Cubic Sc6Al2NO from first principles

Sc6Al2NO was built from Sc6Al2CO (Fm-3m) by replacing C by N.

Method
The geometry is from r2SCAN (our DFT code, 500 eV cutoff) under symmetry constraints. Values from the hybrid HSE06 (our DFT code) and PBEsol (our DFT code) follow a separate relaxation.

Computing times, on virtual CPUs of a shared AMD EPYC server
Method | k-points | One run
r2SCAN (our DFT code) | 6×6×6 | 34 s on 1 CPU
PBEsol (our DFT code) | 6×6×6 | 17 s on 1 CPU
SCAN (VASP) | 6×6×6 | not given
TM (VASP) | 6×6×6 | not given
HSE06 (our DFT code) | 6×6×6 | 49 s on 4 CPUs
HSEsol (our DFT code) | 6×6×6 | 46 s on 4 CPUs
One run is the wall time to compute the 10-atom cell from scratch, at fixed geometry with those k-points, plus any analysis of its bands, orbitals and charges, which differs between methods.

The resistivity is only the part that phonons cause in a perfect, ordered crystal, by the Boltzmann equation with harmonic phonons and no thermal expansion. In tests, half of 74 compounds measured 1.1 to 2 times r2SCAN's value, or 1.2 to 2.1 times PBEsol's, in part from their defects. A quarter measured more, carbides often several times as much, and a few about a third less than was computed. Oxides are less sure: in IrO₂, both functionals give only about a quarter of a clean crystal's value. HSE06 tends to make a metal's bands too wide and its moments too large, so a GGA is often nearer to measurement.

Structure
data_Sc6Al2NO
_symmetry_space_group_name_H-M 'Fm-3m'
_symmetry_Int_Tables_number 225
_cell_length_a 8.774
_cell_length_b 8.774
_cell_length_c 8.774
_cell_angle_alpha 90
_cell_angle_beta 90
_cell_angle_gamma 90
loop_
_atom_site_label
_atom_site_fract_x
_atom_site_fract_y
_atom_site_fract_z
N1 0 0 0
O1 0 0 0.5
Al1 0.25 0.25 0.25
Sc1 0 0 0.2479

Properties
Property | r2SCAN | HSE06 | PBEsol
Formation energy (eV/atom) | −1.416 | −1.350 | −1.364
Volume per atom (Å³) | 16.89 | 16.83 | 16.51
Resistivity from phonons at 300 K (mean over directions), in μΩ cm | 27.6 | n/a | 24.2
Bulk modulus (GPa) | n/a | 113 | 113

It has no band gap in r2SCAN, and the states at the Fermi level are mainly Sc d. It has none in HSE06 or HSEsol either.

Stability
At 0 K, r2SCAN finds no imaginary vibration in a supercell of 80 atoms, though the machine-learned potential SevenNet-0 finds it unstable, with imaginary vibration at the zone centre (down to 123i cm⁻¹).